Ba3Sr4 (I4/mmm)

The starting structure is a calculated one from the Alexandria database (agm003258697).

r2SCAN: meta-GGA DFT (our DFT code), gave the structure
HSE06: hybrid DFT (our DFT code), at the r2SCAN geometry
PBEsol: plane-wave DFT (our DFT code), relaxed for itself
PET-MAD-S 1.6: machine-learned potential, relaxed for itself

Computing times, on virtual CPUs of a shared AMD EPYC server
Method | k-points | One run
r2SCAN (our DFT code) | 7×7×7 | 77 s on 1 CPU
r2SCAN (VASP) | 7×7×7 | not given
PBEsol (our DFT code) | 7×7×7 | 42 s on 1 CPU
r2SCAN+D4 (our DFT code) | 7×7×7 | 53 s on 1 CPU
HSE06 (our DFT code) | 7×7×7 | 49 s on 16 CPUs
PET-MAD-S 1.6 | n/a | under 1 s on 1 CPU
One run is the wall time to compute the 7-atom cell from scratch, at fixed geometry with those k-points, plus any analysis of its bands, orbitals and charges, which differs between methods.

HSE06 tends to make a metal's bands too wide and its moments too large, so a GGA is often nearer to measurement. The density of states is a broadened average over interpolated bands, and can be 20% or more from the value at the Fermi level itself.

The crystal is tetragonal (I4/mmm). Its primitive cell in extended XYZ format, in Å:
7
Lattice="0 -5.0077 0 -5.0077 0 0 2.5039 2.5039 -16.7065" pbc="T T T"
Sr -2.504 -2.504 -12.014
Sr 0 0 -4.693
Sr -2.504 -2.504 -2.415
Sr 0 0 -14.291
Ba 0 0 0
Ba -2.504 -2.504 -7.104
Ba 0 0 -9.602

Property | Method and value
Formation energy (eV/atom) | r2SCAN gives 0.011, PBEsol gives 0.003, PET-MAD-S 1.6 gives 0.005
Volume per atom (Å³) | r2SCAN gives 59.85, PBEsol gives 54.23, PET-MAD-S 1.6 gives 58.66
Bulk modulus (GPa) | PBEsol gives 11, PET-MAD-S 1.6 gives 10
Density of states at E_F (states/eV per atom) | r2SCAN gives 1.37, HSE06 gives 1.20, PBEsol gives 1.26
Shear modulus (GPa) | PBEsol gives 6, PET-MAD-S 1.6 gives 4
Highest phonon at Γ (cm⁻¹) | PBEsol gives 97, PET-MAD-S 1.6 gives 95

It has no band gap in r2SCAN, and the states at the Fermi level are mainly Ba d and Sr d. It has none in HSE06 either.

At 0 K, PBEsol finds no imaginary vibration at the zone centre.